Relaxed structures from a DFT study of interstitial Ni in CdSe (P63mc)

They can include metastable forms and reference structures, such as a clean host or a free molecule. Learned potentials proposed many of the starting structures, and made any amorphous part.

A periodic cell (Cd24NiSe24, charge +2, atomic moments summing to 1.7 μB), relaxed in r2SCAN+rVV10:
49
Lattice="8.6326 0 -7.0431 -4.3163 7.476 -7.0431 4.3163 7.476 7.0431" pbc="T T T"
Ni 4.328 7.483 -11.864
Se 4.295 4.968 -7.863
Se 2.147 8.728 -7.868
Se 6.47 8.715 -7.873
Cd 2.147 6.233 -7.03
Cd 6.455 6.221 -7.035
Cd 4.312 9.964 -7.033
Se 8.643 2.373 -4.44
Se 4.265 2.543 -4.442
Se 6.478 6.177 -4.404
Se -2.252 6.304 -4.432
Se 2.112 6.283 -4.399
Se 8.648 9.902 -4.442
Se 0.086 10.016 -4.444
Se 4.393 10.005 -4.403
Se 6.598 13.773 -4.43
Cd 0.074 4.936 -3.471
Cd 4.268 5.024 -3.536
Cd 8.655 5.057 -3.475
Cd 6.501 8.669 -3.532
Cd 2.23 8.772 -3.529
Cd 4.256 12.441 -3.467
Cd 6.299 1.348 -3.402
Cd -1.959 8.837 -3.406
Cd 8.648 12.258 -3.397
Se 2.148 1.25 -0.924
Se -0.033 4.982 -0.866
Se 4.303 4.981 -0.906
Se 8.624 4.963 -0.868
Se 2.151 8.712 -0.901
Se 6.459 8.712 -0.903
Se 10.766 8.701 -0.924
Se 0.005 12.447 -0.923
Se 4.325 12.463 -0.863
Cd -0.027 2.471 -0.12
Cd 2.154 6.225 -0.052
Cd 6.45 6.226 -0.052
Cd 10.795 6.21 -0.104
Cd 2.15 13.71 -0.108
Cd 4.278 2.507 -0.035
Cd 4.306 9.945 -0.047
Cd 8.614 9.92 -0.032
Cd 0.021 9.97 -0.034
Se 2.18 6.162 2.597
Se 6.543 6.281 2.596
Se 4.265 9.993 2.601
Cd 4.394 5.028 3.472
Cd 2.169 8.649 3.47
Cd 6.432 8.765 3.471

A periodic cell (Cd24NiSe24, charge +4), relaxed in r2SCAN+rVV10:
49
Lattice="8.6326 0 -7.0431 -4.3163 7.476 -7.0431 4.3163 7.476 7.0431" pbc="T T T"
Ni 4.331 7.498 -11.366
Se 4.302 4.97 -7.797
Se 6.481 8.744 -7.814
Se 2.166 8.76 -7.81
Cd 6.467 6.239 -6.998
Cd 2.155 6.26 -6.991
Cd 4.329 10 -6.978
Se 8.638 2.307 -4.507
Se 6.655 13.799 -4.464
Se 4.291 2.503 -4.407
Se 6.457 6.177 -4.363
Se -2.318 6.333 -4.433
Se 2.1 6.282 -4.357
Se 8.633 9.929 -4.398
Se 0.042 9.985 -4.408
Se 4.373 10.02 -4.349
Cd 0.066 4.905 -3.457
Cd 4.248 4.997 -3.512
Cd 8.625 5.014 -3.456
Cd 6.479 8.677 -3.5
Cd 2.204 8.774 -3.493
Cd 4.256 12.473 -3.437
Cd 6.316 1.327 -3.341
Cd -1.993 8.822 -3.342
Cd 8.648 12.267 -3.324
Se 2.184 1.254 -0.928
Se -0.036 4.985 -0.852
Se 4.315 4.994 -0.878
Se 8.656 4.984 -0.85
Se 2.16 8.724 -0.866
Se 6.481 8.717 -0.869
Se 10.773 8.702 -0.941
Se 0.042 12.445 -0.918
Se 4.34 12.483 -0.832
Cd -0.008 2.451 -0.145
Cd 10.851 6.224 -0.1
Cd 2.156 13.731 -0.071
Cd 4.283 2.524 -0.006
Cd 2.153 6.234 -0.047
Cd 6.473 6.231 -0.042
Cd 8.648 9.918 -0.003
Cd 0.036 9.99 0.01
Cd 4.324 9.962 -0.041
Se 2.157 6.125 2.597
Se 6.523 6.252 2.601
Se 4.256 9.961 2.606
Cd 4.368 5.005 3.496
Cd 2.151 8.615 3.465
Cd 6.425 8.739 3.483

A periodic cell (Cd24NiSe24, charge +4, atomic moments summing to 1.7 μB), relaxed in r2SCAN+rVV10:
49
Lattice="8.6326 0 -7.0431 -4.3163 7.476 -7.0431 4.3163 7.476 7.0431" pbc="T T T"
Ni 4.336 7.502 -11.211
Se 4.31 4.998 -7.827
Se 6.491 8.736 -7.825
Se 2.161 8.757 -7.819
Cd 6.479 6.24 -7.005
Cd 2.16 6.26 -7.002
Cd 4.336 9.987 -6.997
Se 8.633 2.356 -4.437
Se 4.255 2.556 -4.414
Se 6.47 6.188 -4.373
Se -2.285 6.325 -4.431
Se 2.115 6.299 -4.372
Se 8.628 9.908 -4.416
Se 0.074 10.028 -4.406
Se 4.378 10.015 -4.365
Se 6.621 13.811 -4.434
Cd 0.076 4.95 -3.453
Cd 4.26 5.034 -3.508
Cd 8.65 5.071 -3.465
Cd 6.482 8.676 -3.499
Cd 2.212 8.78 -3.494
Cd 4.284 12.461 -3.46
Cd 6.28 1.381 -3.351
Cd -1.959 8.856 -3.359
Cd 8.636 12.247 -3.358
Se 2.17 1.281 -0.914
Se -0.016 5.016 -0.853
Se 4.324 5.007 -0.875
Se 8.648 4.974 -0.859
Se 2.166 8.742 -0.865
Se 6.476 8.735 -0.869
Se 10.776 8.744 -0.916
Se 0.016 12.474 -0.905
Se 4.345 12.495 -0.853
Cd -0.002 2.5 -0.102
Cd 10.814 6.256 -0.093
Cd 2.164 13.743 -0.088
Cd 4.293 2.534 0.001
Cd 6.486 6.243 -0.027
Cd 2.174 6.251 -0.028
Cd 0.038 10.008 -0.005
Cd 4.326 9.987 -0.026
Cd 8.636 9.957 -0.002
Se 2.176 6.186 2.616
Se 6.54 6.278 2.618
Se 4.266 10.009 2.616
Cd 4.377 5.04 3.501
Cd 2.164 8.673 3.488
Cd 6.427 8.759 3.489

A periodic cell (Cd24NiSe24), relaxed in r2SCAN+rVV10:
49
Lattice="8.6326 0 -7.0431 -4.3163 7.476 -7.0431 4.3163 7.476 7.0431" pbc="T T T"
Cd 4.287 5.016 -10.533
Cd 2.17 8.691 -10.538
Se 4.277 4.97 -7.894
Se 2.15 8.719 -7.897
Se 6.469 8.698 -7.813
Cd 8.545 2.498 -7.145
Cd 2.134 6.239 -7.011
Cd 6.448 6.171 -7.013
Cd 0.006 9.964 -6.983
Cd 4.291 9.983 -7.029
Cd 8.643 9.956 -7.002
Cd 6.461 13.698 -7.031
Ni -2.848 8.335 -5.765
Se 8.684 2.342 -4.433
Se 4.335 2.486 -4.378
Se 2.153 6.235 -4.372
Se 6.49 6.184 -4.376
Se -2.28 6.37 -4.432
Se 0.127 10.02 -4.352
Se 4.365 9.966 -4.387
Se 8.635 9.998 -4.371
Se 6.442 13.691 -4.396
Cd 8.661 4.878 -3.576
Cd -0.093 5.085 -3.595
Cd 4.309 4.975 -3.501
Cd 2.24 8.719 -3.483
Cd 6.507 8.689 -3.522
Cd 10.765 8.702 -3.534
Cd 4.31 12.446 -3.489
Cd -1.976 8.843 -3.333
Se 2.201 1.271 -0.899
Se -0.035 4.981 -0.927
Se 4.311 4.967 -0.859
Se 8.632 4.966 -0.915
Se 6.443 8.7 -0.872
Se 10.713 8.695 -0.897
Se -0.06 12.413 -0.905
Se 2.146 8.694 -0.849
Se 4.304 12.436 -0.846
Cd 2.106 13.635 -0.091
Cd 2.137 6.19 -0.012
Cd 6.481 6.206 -0.011
Cd 4.295 9.939 0.028
Cd 8.581 9.953 0.021
Se 2.148 6.214 2.629
Se 6.501 6.251 2.641
Se 4.27 10.016 2.669
Cd 6.445 8.754 3.441
Cd 4.335 5.039 3.504

A periodic cell (Cd24NiSe24, charge +1, atomic moments summing to 0.9 μB), relaxed in r2SCAN+rVV10:
49
Lattice="8.6326 0 -7.0431 -4.3163 7.476 -7.0431 4.3163 7.476 7.0431" pbc="T T T"
Cd 2.155 8.678 -10.56
Cd 4.26 5.016 -10.534
Se 4.282 4.967 -7.905
Se 2.146 8.711 -7.928
Se 6.451 8.701 -7.757
Cd 8.477 2.541 -7.177
Cd 2.151 6.241 -7.024
Cd 6.434 6.167 -7
Cd 0.024 9.972 -7.016
Cd 4.259 9.977 -7.003
Cd 8.644 9.955 -6.983
Cd 6.428 13.677 -7.037
Ni -2.801 8.357 -5.728
Se 8.69 2.361 -4.453
Se 4.342 2.5 -4.384
Se 6.51 6.176 -4.37
Se 2.178 6.258 -4.388
Se -2.262 6.369 -4.419
Se 0.114 10.01 -4.374
Se 4.374 9.961 -4.373
Se 8.644 10.008 -4.359
Se 6.431 13.69 -4.406
Cd 8.684 4.923 -3.551
Cd -0.023 5.086 -3.598
Cd 4.319 4.984 -3.501
Cd 2.245 8.73 -3.473
Cd 6.522 8.684 -3.514
Cd 10.768 8.699 -3.539
Cd 4.307 12.438 -3.488
Cd -1.946 8.863 -3.254
Se 2.167 1.244 -0.887
Se 8.609 4.946 -0.913
Se -0.044 5.011 -0.945
Se 4.298 4.967 -0.864
Se 6.442 8.695 -0.868
Se 10.702 8.675 -0.899
Se -0.084 12.408 -0.909
Se 2.138 8.702 -0.843
Se 4.324 12.428 -0.846
Cd 2.105 13.539 -0.089
Cd 2.133 6.199 -0.022
Cd 6.468 6.204 -0.012
Cd 4.298 9.927 0.029
Cd 8.577 9.954 0.011
Se 2.16 6.214 2.617
Se 6.502 6.252 2.646
Se 4.269 10.03 2.679
Cd 6.454 8.762 3.387
Cd 4.338 5.034 3.497

A periodic cell (Cd24NiSe24, charge +2, atomic moments summing to 1.7 μB), relaxed in r2SCAN+rVV10:
49
Lattice="8.6326 0 -7.0431 -4.3163 7.476 -7.0431 4.3163 7.476 7.0431" pbc="T T T"
Cd 4.374 4.975 -10.559
Se 6.561 8.679 -7.965
Se 4.389 4.921 -7.915
Se 2.22 8.692 -7.773
Cd 2.113 5.968 -7.265
Cd 4.536 10.118 -7.25
Cd 6.527 6.205 -7.054
Cd 8.644 9.979 -6.995
Cd 6.526 13.732 -7.013
Ni 3.205 8.114 -5.675
Se 2.201 6.32 -4.491
Se 4.284 9.864 -4.486
Se 4.321 2.484 -4.362
Se 8.616 2.512 -4.362
Se 6.511 6.227 -4.426
Se -2.153 6.264 -4.424
Se 8.627 9.977 -4.374
Se -0.047 10.054 -4.426
Se 6.476 13.645 -4.353
Cd 6.482 1.202 -3.619
Cd 4.38 4.989 -3.565
Cd -2.163 8.745 -3.563
Cd 4.233 12.49 -3.613
Cd 2.158 1.245 -3.497
Cd -0.058 5.018 -3.508
Cd 8.677 5.01 -3.52
Cd 6.528 8.674 -3.507
Cd 1.931 8.851 -3.282
Se 4.218 12.384 -0.973
Se 2.168 1.24 -0.864
Se 0.043 4.972 -0.893
Se 4.308 4.982 -0.936
Se 8.639 5.099 -0.878
Se 6.489 8.727 -0.885
Se 10.828 8.719 -0.872
Se -0.001 12.441 -0.855
Se 2.181 8.7 -0.753
Cd 0.012 2.489 0.018
Cd 4.28 2.528 -0.023
Cd 2.179 6.176 0.04
Cd 6.414 6.243 -0.016
Cd 4.368 9.947 0.035
Cd 8.668 9.9 0.025
Cd 2.137 13.711 -0.014
Se 6.42 6.255 2.615
Se 2.16 6.291 2.657
Se 4.361 10.03 2.657
Cd 2.19 8.783 3.526
Cd 4.277 5.05 3.565

A periodic cell (Cd24NiSe24, charge +2, atomic moments summing to 1.7 μB), relaxed in r2SCAN+rVV10:
49
Lattice="8.6326 0 -7.0431 -4.3163 7.476 -7.0431 4.3163 7.476 7.0431" pbc="T T T"
Ni 4.287 7.484 -8.362
Se 4.265 5.134 -7.937
Se 2.26 8.653 -7.944
Se 6.319 8.652 -7.93
Cd 1.919 6.111 -6.901
Cd 6.614 6.112 -6.9
Cd 4.301 10.203 -6.914
Se 8.635 2.529 -4.419
Se 4.301 2.56 -4.384
Se -2.177 6.252 -4.424
Se 0.01 10.002 -4.379
Se 8.604 9.984 -4.385
Se 6.454 13.751 -4.438
Se 2.13 6.258 -4.329
Se 6.477 6.267 -4.325
Se 4.3 10.015 -4.335
Cd 2.14 1.282 -3.555
Cd 6.457 1.296 -3.631
Cd -2.153 8.751 -3.616
Cd 4.3 12.536 -3.554
Cd 8.606 12.482 -3.627
Cd -0.048 4.992 -3.532
Cd 4.309 5.034 -3.502
Cd 8.66 5.006 -3.538
Cd 2.15 8.754 -3.503
Cd 6.459 8.764 -3.5
Se 2.185 1.211 -0.909
Se 0.026 4.946 -0.898
Se 4.329 4.984 -0.871
Se 8.586 5.084 -0.904
Se 2.071 8.69 -0.873
Se 6.426 8.808 -0.872
Se 10.777 8.801 -0.916
Se 4.199 12.425 -0.919
Se -0.101 12.451 -0.918
Cd 0.033 2.455 -0.019
Cd 2.156 6.205 0.009
Cd 6.431 6.311 -0.002
Cd 10.753 6.308 -0.043
Cd 4.219 9.948 0.002
Cd 0.031 10.032 0.05
Cd 2.061 13.681 -0.032
Cd 4.22 2.539 0.053
Cd 8.616 9.883 0.055
Se 2.148 6.271 2.636
Se 6.46 6.28 2.628
Se 4.308 10.001 2.627
Cd 4.31 5.043 3.479
Cd 2.165 8.756 3.48

A periodic cell (Cd24NiSe24, charge +1, atomic moments summing to 0.9 μB), relaxed in r2SCAN+rVV10:
49
Lattice="8.6326 0 -7.0431 -4.3163 7.476 -7.0431 4.3163 7.476 7.0431" pbc="T T T"
Ni 4.354 7.5 -11.465
Se 4.301 4.965 -7.858
Se 2.147 8.73 -7.858
Se 6.484 8.718 -7.869
Cd 2.147 6.23 -7.023
Cd 6.472 6.216 -7.04
Cd 4.323 9.973 -7.038
Se 8.631 2.408 -4.467
Se -2.23 6.276 -4.469
Se 6.572 13.757 -4.479
Se 4.306 2.521 -4.425
Se 6.468 6.202 -4.403
Se 2.109 6.259 -4.389
Se 8.646 9.947 -4.431
Se 0.043 9.992 -4.431
Se 4.37 10.005 -4.401
Cd -0.007 4.959 -3.514
Cd 4.276 5.009 -3.538
Cd 8.626 4.988 -3.519
Cd 6.499 8.697 -3.542
Cd 2.204 8.759 -3.54
Cd 4.327 12.474 -3.502
Cd 6.355 1.285 -3.41
Cd -2.029 8.8 -3.425
Cd 8.619 12.336 -3.409
Se 0.008 12.442 -0.954
Se 2.154 1.253 -0.946
Se -0.025 4.973 -0.891
Se 4.309 4.984 -0.901
Se 8.64 4.967 -0.895
Se 2.158 8.718 -0.904
Se 6.468 8.713 -0.905
Se 10.768 8.71 -0.949
Se 4.323 12.475 -0.884
Cd -0.021 2.457 -0.1
Cd 2.148 6.225 -0.054
Cd 6.472 6.222 -0.053
Cd 10.816 6.225 -0.106
Cd 4.315 9.963 -0.052
Cd 2.132 13.719 -0.1
Cd 4.273 2.504 -0.027
Cd 8.628 9.919 -0.019
Cd 0.027 9.982 -0.025
Se 2.152 6.174 2.593
Se 6.538 6.255 2.593
Se 4.288 9.981 2.593
Cd 4.366 5.018 3.448
Cd 2.164 8.671 3.453
Cd 6.457 8.747 3.455

A periodic cell (Cd24NiSe24, charge +1, atomic moments summing to 0.9 μB), relaxed in r2SCAN+rVV10:
49
Lattice="8.6326 0 -7.0431 -4.3163 7.476 -7.0431 4.3163 7.476 7.0431" pbc="T T T"
Cd 4.352 4.997 -10.532
Cd 6.478 8.721 -10.512
Se 2.101 8.831 -7.976
Se 4.298 5.043 -7.881
Se 6.436 8.751 -7.889
Cd 4.322 2.537 -7.093
Cd 8.593 2.518 -7.079
Cd 2.08 6.258 -7.134
Cd 6.487 6.264 -7.047
Cd 8.631 9.946 -7.039
Cd 4.3 10.028 -7.035
Cd 6.476 13.706 -7.013
Cd -0.201 9.848 -6.799
Se 2.132 6.312 -4.478
Se 8.724 2.565 -4.439
Se -2.149 6.257 -4.378
Se 6.542 6.316 -4.407
Se 4.336 10.003 -4.402
Se 8.663 10.006 -4.395
Se 6.488 13.694 -4.371
Se 4.327 2.528 -4.324
Se 0.02 10.001 -4.257
Cd 6.633 1.237 -3.672
Cd 4.324 5.171 -3.673
Cd 0.022 5.017 -3.547
Cd 8.662 5.03 -3.508
Cd 2.219 8.752 -3.485
Cd 6.506 8.801 -3.502
Cd 4.29 12.487 -3.526
Ni 5.133 3.022 -2.1
Se 2.071 1.187 -0.868
Se 4.331 4.935 -0.925
Se -0.015 4.998 -0.908
Se 8.632 5.023 -0.878
Se 2.175 8.707 -0.856
Se 10.762 8.72 -0.859
Se -0.041 12.434 -0.872
Se 4.255 12.468 -0.887
Se 6.468 8.765 -0.849
Cd 2.116 6.219 -0.002
Cd 6.478 6.264 -0.036
Cd 4.303 9.989 0.032
Cd 2.09 13.66 0.035
Se 2.181 6.264 2.628
Se 6.475 6.259 2.605
Se 4.33 9.997 2.666
Cd 4.331 5.061 3.54
Cd 2.17 8.747 3.527
Cd 6.459 8.72 3.534

A periodic cell (Cd24NiSe24), relaxed in r2SCAN+rVV10:
49
Lattice="8.6326 0 -7.0431 -4.3163 7.476 -7.0431 4.3163 7.476 7.0431" pbc="T T T"
Cd 6.436 8.7 -10.587
Se 4.321 5.051 -7.978
Se 2.13 8.717 -7.972
Se 6.464 8.736 -7.936
Cd 6.483 6.246 -7.065
Cd 4.285 9.966 -7.093
Cd 8.617 9.978 -7.056
Cd 8.601 2.535 -7.01
Cd 2.154 6.231 -7.047
Cd 0.03 9.99 -7.034
Se 4.18 2.515 -4.467
Se 8.579 2.491 -4.373
Se -2.122 6.202 -4.387
Se 6.453 6.2 -4.417
Se 2.158 6.276 -4.41
Se -0.023 9.934 -4.392
Se 4.322 9.947 -4.44
Se 8.692 9.989 -4.408
Se 6.458 13.728 -4.44
Cd 6.517 8.718 -3.68
Cd 6.361 1.269 -3.584
Cd 8.623 12.499 -3.571
Cd 0.052 4.957 -3.531
Cd 4.272 4.984 -3.52
Cd 8.623 4.997 -3.52
Cd 2.163 8.747 -3.501
Cd -0.059 12.404 -3.501
Cd 4.353 12.422 -3.546
Se 6.438 8.65 -0.98
Se 10.836 8.735 -0.956
Se 0.008 5 -0.885
Se 4.332 4.99 -0.875
Se 8.596 4.992 -0.878
Se 2.152 8.732 -0.86
Se -0.036 12.472 -0.864
Se 4.302 12.509 -0.909
Se 2.145 1.25 -0.754
Cd 8.695 10.01 -0.193
Cd 4.316 10.018 -0.097
Cd 2.176 6.225 -0.004
Cd 10.745 6.257 -0.039
Cd 2.133 13.675 0.023
Cd 6.469 6.255 0.079
Ni 6.636 9.394 1.211
Se 2.149 6.236 2.641
Se 4.485 9.962 2.586
Se 6.45 6.115 2.706
Cd 2.278 8.757 3.424
Cd 6.497 8.544 3.719

A periodic cell (Cd24NiSe24), relaxed in r2SCAN+rVV10:
49
Lattice="8.6326 0 -7.0431 -4.3163 7.476 -7.0431 4.3163 7.476 7.0431" pbc="T T T"
Cd 4.31 5.037 -10.621
Cd 2.203 8.715 -10.6
Se 4.304 5.017 -7.989
Se 2.154 8.702 -7.972
Se 6.431 8.694 -7.963
Ni 3.943 7.279 -7.789
Cd 4.32 2.509 -6.979
Cd 4.301 9.923 -6.962
Cd -0.006 9.981 -6.977
Cd 8.584 9.954 -7.039
Cd 1.923 6.102 -6.917
Cd 6.422 6.247 -6.936
Se 4.333 2.512 -4.359
Se 8.647 2.511 -4.426
Se -2.147 6.237 -4.429
Se 0.016 9.967 -4.358
Se 8.616 9.991 -4.397
Se 6.447 13.714 -4.444
Se 2.1 6.198 -4.296
Se 6.474 6.24 -4.309
Se 4.31 9.97 -4.333
Cd -2.172 8.719 -3.554
Cd 2.161 1.259 -3.524
Cd 4.304 5 -3.483
Cd 8.634 4.975 -3.478
Cd 2.163 8.706 -3.475
Cd 6.481 8.746 -3.481
Cd 10.768 8.732 -3.527
Cd 4.313 12.48 -3.535
Cd -0.054 4.969 -3.436
Se 2.175 1.26 -0.877
Se 10.768 8.739 -0.883
Se -0.045 12.449 -0.878
Se 4.201 12.394 -0.892
Se 8.603 4.931 -0.843
Se -0.063 4.999 -0.808
Se 4.31 4.984 -0.839
Se 2.12 8.696 -0.838
Se 6.483 8.746 -0.837
Cd -0.006 2.489 -0.022
Cd 2.13 6.2 0.024
Cd 6.477 6.237 0.007
Cd 10.742 6.235 -0.039
Cd 4.282 9.92 0.031
Cd 2.092 13.721 -0.016
Se 2.143 6.232 2.669
Se 6.464 6.246 2.654
Se 4.305 9.972 2.673
Cd 4.309 4.998 3.526

A periodic cell (Cd48NiSe48, charge +2, atomic moments summing to 1.7 μB), relaxed in r2SCAN+rVV10:
97
Lattice="0 0 14.0861 12.9489 7.476 0 0 14.9521 0" pbc="T T T"
Ni 0.013 14.957 2.173
Se 0.006 2.336 2.642
Se 2.193 6.166 2.642
Se 6.536 6.289 2.643
Se 0.01 9.881 2.618
Se 4.254 9.99 2.642
Se 8.564 10.017 2.617
Se 10.781 13.638 2.643
Se 2.029 13.787 2.642
Se 6.438 13.764 2.642
Se 4.403 17.492 2.619
Se 8.715 17.462 2.643
Se 10.943 21.266 2.638
Cd 4.4 5.017 3.548
Cd 2.157 8.651 3.549
Cd 6.423 8.775 3.549
Cd 8.573 12.491 3.549
Cd 10.813 16.124 3.549
Cd 6.544 16.25 3.549
Cd 0.014 5.064 3.585
Cd 4.395 12.428 3.585
Cd 8.581 19.902 3.585
Cd 10.603 8.843 3.689
Cd 0.017 12.234 3.69
Cd 2.365 16.315 3.688
Se 0.007 4.966 6.191
Se 4.338 4.987 6.177
Se 2.159 8.71 6.177
Se 6.471 8.735 6.177
Se 4.308 12.472 6.191
Se 8.626 12.463 6.177
Se 6.49 16.211 6.178
Se 10.802 16.186 6.178
Se 8.655 19.946 6.192
Se 10.779 8.732 6.268
Se 0.007 12.442 6.269
Se 2.182 16.21 6.267
Cd 0.006 2.502 7.111
Cd 2.181 6.223 7.056
Cd 6.481 6.248 7.058
Cd 0.007 9.919 7.1
Cd 4.308 9.961 7.057
Cd 8.596 9.993 7.099
Cd 2.174 13.704 7.111
Cd 6.483 13.725 7.056
Cd 10.783 13.699 7.057
Cd 8.654 17.437 7.058
Cd 4.366 17.471 7.1
Cd 10.789 21.178 7.113
Se 0.005 2.495 9.738
Se 2.164 6.219 9.691
Se 6.489 6.235 9.692
Se 0.006 9.949 9.726
Se 4.312 9.973 9.691
Se 8.622 9.977 9.726
Se 2.167 13.706 9.738
Se 6.472 13.712 9.691
Se 10.796 13.696 9.691
Se 8.647 17.449 9.693
Se 4.336 17.453 9.727
Se 10.793 21.179 9.74
Cd 0.004 4.997 10.574
Cd 4.33 5.001 10.562
Cd 2.173 8.705 10.563
Cd 6.46 8.721 10.562
Cd 10.78 8.731 10.562
Cd 0.007 12.442 10.563
Cd 4.333 12.454 10.573
Cd 8.628 12.477 10.562
Cd 2.177 16.207 10.568
Cd 6.498 16.197 10.563
Cd 10.785 16.182 10.563
Cd 8.626 19.929 10.577
Se 0.004 5.01 13.226
Se 4.331 4.992 13.209
Se 2.164 8.707 13.209
Se 6.464 8.724 13.208
Se 10.781 8.727 13.218
Se 0.008 12.445 13.218
Se 4.346 12.445 13.225
Se 8.628 12.468 13.208
Se 2.17 16.203 13.225
Se 6.489 16.201 13.209
Se 10.79 16.185 13.209
Se 8.615 19.923 13.229
Cd 0 2.524 13.984
Cd 0.004 9.942 14.048
Cd 8.614 9.978 14.046
Cd 2.193 13.688 13.984
Cd 4.34 17.456 14.05
Cd 10.773 21.165 13.98
Cd 2.183 6.227 14.079
Cd 6.471 6.246 14.08
Cd 4.308 9.95 14.078
Cd 6.489 13.723 14.078
Cd 10.775 13.705 14.078
Cd 8.645 17.427 14.08

A periodic cell (Cd48NiSe48), relaxed in r2SCAN+rVV10:
97
Lattice="0 0 14.0861 12.9489 7.476 0 0 14.9521 0" pbc="T T T"
Cd 2.166 6.226 0.002
Cd 10.803 6.245 0.002
Cd 4.296 9.964 0.003
Cd 8.598 9.983 0
Cd 10.767 13.707 0.005
Cd 12.939 17.422 0
Cd 4.347 2.513 0.066
Ni 1.466 0.862 1.266
Se 0.06 2.367 2.617
Se 2.158 6.233 2.647
Se 10.759 6.222 2.639
Se 6.495 6.295 2.642
Se 0.02 10.003 2.642
Se 4.301 10.02 2.647
Se 8.662 9.98 2.642
Se 6.473 13.721 2.642
Se 10.815 13.685 2.648
Se 2.064 13.843 2.617
Se 8.694 17.449 2.642
Se 4.461 2.578 2.7
Cd 4.242 12.55 3.441
Cd 0.023 4.897 3.456
Cd 8.608 4.983 3.526
Cd 4.35 5.07 3.544
Cd 2.161 8.732 3.511
Cd 10.807 8.7 3.525
Cd 6.473 8.787 3.514
Cd 8.633 12.468 3.513
Cd 6.568 16.197 3.548
Cd 10.841 16.184 3.514
Cd 12.928 19.975 3.528
Cd 2.351 1.375 3.702
Se 0.006 4.983 6.118
Se 4.311 12.479 6.106
Se 4.322 5.011 6.187
Se 8.623 4.988 6.169
Se 2.164 8.725 6.157
Se 6.47 8.742 6.159
Se 10.789 8.729 6.169
Se 8.631 12.474 6.158
Se 6.495 16.201 6.19
Se 10.801 16.196 6.159
Se 12.947 19.943 6.171
Se 2.187 1.273 6.286
Cd 2.146 6.236 7.038
Cd 10.783 6.235 7.034
Cd 6.482 6.258 7.05
Cd 0.006 9.969 7.028
Cd 4.311 9.998 7.018
Cd 8.629 9.982 7.028
Cd 2.168 13.686 7.044
Cd 6.464 13.701 7.035
Cd 10.803 13.701 7.023
Cd 8.656 17.451 7.05
Cd 4.375 2.533 7.087
Cd 12.927 9.997 7.05
Se 4.326 2.505 9.727
Se 2.158 6.234 9.684
Se 6.475 6.241 9.693
Se 10.777 6.231 9.675
Se 0.001 9.956 9.67
Se 4.311 9.981 9.667
Se 8.615 9.985 9.669
Se 12.927 9.981 9.696
Se 2.152 13.693 9.691
Se 6.469 13.714 9.682
Se 10.79 13.708 9.671
Se 8.638 17.452 9.693
Cd 2.144 1.245 10.497
Cd 10.759 8.722 10.535
Cd 12.927 19.922 10.529
Cd 4.316 5.006 10.581
Cd 8.627 4.989 10.575
Cd 2.162 8.728 10.555
Cd 6.465 8.737 10.556
Cd 4.322 12.461 10.565
Cd 8.631 12.47 10.554
Cd 12.947 12.479 10.563
Cd 6.489 16.198 10.576
Cd 10.794 16.196 10.558
Se 2.233 1.298 13.181
Se 4.326 4.992 13.222
Se 8.634 4.996 13.216
Se 2.149 8.714 13.199
Se 6.452 8.735 13.198
Se 10.723 8.717 13.172
Se 4.316 12.457 13.21
Se 8.614 12.468 13.198
Se 12.938 12.482 13.209
Se 6.484 16.215 13.219
Se 10.784 16.187 13.2
Se 12.902 19.894 13.168
Cd 12.877 9.982 13.98
Cd 2.119 13.654 13.983
Cd 6.478 6.247 14.084
Cd 6.468 13.728 14.083
Cd 8.642 17.455 14.083

A periodic cell (Cd48NiSe48, charge +1, atomic moments summing to 0.9 μB), relaxed in r2SCAN+rVV10:
97
Lattice="0 0 14.0861 12.9489 7.476 0 0 14.9521 0" pbc="T T T"
Cd 4.36 2.52 0.015
Cd 4.298 9.943 0.001
Cd 10.752 13.714 -0.001
Cd 12.927 17.409 0
Ni 1.533 0.897 1.316
Se 0.058 2.359 2.599
Se 2.165 6.232 2.635
Se 10.745 6.213 2.632
Se 6.485 6.288 2.634
Se 0.013 9.996 2.638
Se 4.285 10.024 2.642
Se 8.651 9.977 2.635
Se 6.469 13.719 2.637
Se 10.812 13.666 2.639
Se 2.057 13.842 2.608
Se 8.68 17.437 2.635
Se 4.421 2.557 2.667
Cd 0.035 4.937 3.465
Cd 8.591 4.969 3.525
Cd 4.348 5.058 3.534
Cd 2.149 8.728 3.517
Cd 10.772 8.682 3.519
Cd 6.461 8.78 3.511
Cd 4.277 12.531 3.471
Cd 8.624 12.46 3.517
Cd 6.552 16.194 3.539
Cd 10.83 16.174 3.509
Cd 12.892 19.955 3.531
Cd 2.376 1.39 3.797
Se 6.456 8.732 6.149
Se 12.939 12.448 6.112
Se 4.291 12.472 6.117
Se 10.785 16.193 6.148
Se 4.306 4.995 6.171
Se 8.611 4.98 6.162
Se 2.146 8.719 6.154
Se 10.776 8.723 6.156
Se 8.616 12.463 6.154
Se 6.473 16.194 6.175
Se 12.934 19.937 6.165
Se 2.162 1.259 6.344
Cd 2.137 6.23 7.024
Cd 6.466 6.246 7.036
Cd 10.766 6.228 7.028
Cd 4.3 9.976 7.015
Cd 8.61 9.973 7.022
Cd 6.456 13.697 7.027
Cd 10.782 13.701 7.01
Cd 8.638 17.442 7.037
Cd 12.937 17.433 7.026
Cd 4.373 2.531 7.09
Cd 12.887 10.001 7.062
Cd 2.148 13.653 7.07
Se 4.331 2.513 9.735
Se 2.149 6.239 9.667
Se 6.468 6.244 9.678
Se 10.766 6.229 9.667
Se 4.301 9.973 9.66
Se 8.606 9.983 9.662
Se 12.903 9.993 9.712
Se 2.145 13.69 9.717
Se 6.463 13.709 9.67
Se 10.77 13.716 9.655
Se 12.94 17.435 9.666
Se 8.628 17.45 9.678
Cd 2.136 1.262 10.418
Cd 2.15 8.729 10.547
Cd 6.456 8.735 10.548
Cd 10.736 8.713 10.527
Cd 4.327 12.448 10.546
Cd 8.622 12.467 10.545
Cd 12.93 12.508 10.537
Cd 10.782 16.201 10.549
Cd 12.908 19.919 10.524
Cd 4.31 5.024 10.562
Cd 8.611 4.985 10.556
Cd 6.493 16.188 10.562
Se 2.18 1.264 13.195
Se 4.307 4.992 13.205
Se 8.604 4.976 13.199
Se 2.141 8.722 13.191
Se 6.447 8.722 13.192
Se 10.711 8.693 13.173
Se 4.337 12.441 13.199
Se 8.617 12.456 13.189
Se 12.936 12.506 13.191
Se 6.474 16.194 13.206
Se 10.772 16.188 13.193
Se 12.875 19.891 13.172
Cd 12.797 10.033 13.954
Cd 2.123 13.551 13.97
Cd 2.166 6.242 14.082
Cd 6.464 6.238 14.08
Cd 10.754 6.215 14.084
Cd 8.584 9.977 14.082
Cd 6.482 13.714 14.084
Cd 8.629 17.444 14.08
